Relaxed structures: Mo6PbS8

In Mo6PbS8, every Pb atom was replaced by Ca or Sn. Each began in the structure of Mo6PbS8, and the atoms and the lattice relaxed within its symmetry.

Mo6CaS8 (R-3), relaxed in PBEsol (Quantum ESPRESSO):
{"group": "R-3", "cell": {"a": 9.056, "c": 11.286}, "sites": [["Ca", "3a", 0, 0, 0], ["Mo", "18f", 0.017, 0.839, 0.3992], ["S", "6c", 0, 0, 0.238], ["S", "18f", 0.0052, 0.6295, 0.2488]]}
